Sc6MnReAu4 (I4/mmm)

Sc6MnReAu4 was built from Sc3MnAu2 (P4/mmm) by replacing 50% of the Mn by Re in an ordered pattern.

r2SCAN: meta-GGA DFT (our DFT code), gave the structure
HSE06: hybrid DFT (our DFT code), relaxed for itself
PBEsol: plane-wave DFT (our DFT code), relaxed for itself

Computing times, on virtual CPUs of a shared Intel Xeon server
Method | k-points | One run
r2SCAN (our DFT code) | 7×7×7 | 3.7 min on 2 CPUs
PBEsol (our DFT code) | 7×7×7 | 3.5 min on 1 CPU
TM (VASP) | 7×7×7 | not given
r2SCAN+rVV10 (our DFT code) | 7×7×7 | 1.8 min on 2 CPUs
HSE06 (our DFT code) | 7×7×7 | 3.5 min on 16 CPUs
PBEsol+DMFT (w2dynamics) | 8×8×8 | not given
One run is the wall time to compute the 12-atom cell from scratch, at fixed geometry with those k-points, plus any analysis of its bands, orbitals and charges, which differs between methods. DMFT's k-points and times are for primitive cells, which can have fewer atoms, and one run covers its bands and all the iterations of its loop.

r2SCAN tends to overstate a metal's moments. The formation energy's elemental references include antiferromagnetic fcc Mn. HSE06 tends to make a metal's bands too wide and its moments too large, so a GGA is often nearer to measurement. Bulk Sc6MnReAu4 was computed with parallel spins. At its relaxed geometry under PBEsol, the lower of two antiparallel starts ends about 15 meV per magnetic atom lower, so the moment, gap and stability given are not the ground state's. That test may not hold for r2SCAN, which finds much larger moments.

data_Sc6MnReAu4
_symmetry_space_group_name_H-M 'I4/mmm'
_symmetry_Int_Tables_number 139
_cell_length_a 4.697
_cell_length_b 4.697
_cell_length_c 20.525
_cell_angle_alpha 90
_cell_angle_beta 90
_cell_angle_gamma 90
loop_
_atom_site_label
_atom_site_fract_x
_atom_site_fract_y
_atom_site_fract_z
Sc1 0 0.5 0.25
Sc2 0 0.5 0.0792
Re1 0 0 0.5
Mn1 0 0 0
Au1 0 0 0.3329
Au2 0 0 0.1605

At 0 K, r2SCAN finds no imaginary vibration at the zone centre. Its r2SCAN energy of mixing from Sc3MnAu2 and Sc3ReAu2 in the P4/mmm structure is −25 meV/atom.

Method | Formation energy (eV/atom) | Spin moment per atom (μB) | Volume per atom (Å³) | Bulk modulus (GPa)
r2SCAN | −0.627 | 0.30 | 18.86 | n/a
HSE06 | −0.606 | 0.31 | 19.08 | n/a
PBEsol | −0.540 | 0.18 | 18.02 | 107

It has no band gap in r2SCAN. It has none in HSE06 either. Dynamical mean-field theory (PBEsol+DMFT in w2dynamics; U = 6 eV and J = 0.76 eV on Mn d) describes the paramagnet at 600 K. Such results depend on U and J. The paramagnet is a metal whose carriers scatter strongly off the large moments of Mn, so no mass enhancement is given. It has unscreened d moments of up to 3.2 μB.